Tetragonal ScZrSi2P2 from first principles

ScZrSi2P2 was derived from HfZrGe2As2 (P4mm) by replacing Hf by Sc, then replacing Ge by Si, then replacing As by P.

Method
Structure relaxed by r2SCAN in a DFT program. Relaxed separately: the hybrid HSE06, PBEsol and the machine-learned potential PET-MAD-S 1.6.

Computing times, on virtual CPUs of a shared AMD EPYC server
Method | k-points | One run
r2SCAN | 10×10×4 | 47 s on 1 CPU
PBEsol | 10×10×4 | 26 s on 1 CPU
r2SCAN+SOC | 10×10×4 | 1.8 min on 1 CPU
HSE06 | 8×8×3 | 75 s on 2 CPUs
PET-MAD-S 1.6 | n/a | under 1 s on 1 CPU
One run is the wall time to compute the 6-atom cell from scratch, at fixed geometry with those k-points, plus any analysis of its bands, orbitals and charges, which differs between methods.

A machine-learned potential finds that this structure, once disturbed, distorts and gains at least 111 meV per atom. The formation energy's elemental references include orthorhombic P. HSE06 tends to make a metal's bands too wide and its moments too large, so a GGA is often nearer to measurement. The density of states is a broadened average over interpolated bands, and can be 20% or more from the value at the Fermi level itself.

Properties
Formation energy (eV/atom): r2SCAN gives −0.742, HSE06 gives −0.739, PBEsol gives −0.788, PET-MAD-S 1.6 gives −0.800
Volume per atom (Å³): r2SCAN gives 17.30, HSE06 gives 17.08, PBEsol gives 16.68, PET-MAD-S 1.6 gives 17.30
Bulk modulus (GPa): PET-MAD-S 1.6 gives 106
Density of states at E_F (states/eV per atom): r2SCAN gives 0.46, HSE06 gives 0.35, PBEsol gives 0.48
Highest phonon at Γ (cm⁻¹): r2SCAN gives 334, PBEsol gives 353, PET-MAD-S 1.6 gives 348

It has no band gap in r2SCAN. It has none in HSE06 either.

Stability
At 0 K, r2SCAN finds no imaginary vibration at the zone centre, though PBEsol finds almost no stiffness against one strain.

Structure
Tetragonal, P4mm (No. 99), with a = 3.587 Å, c = 8.070 Å
Si 2c (0, 1/2, 0.730)
P 1a (0, 0, 0.360), 1b (1/2, 1/2, 0.095)
Zr 1b (1/2, 1/2, 0.450)
Sc 1a (0, 0, 0.017)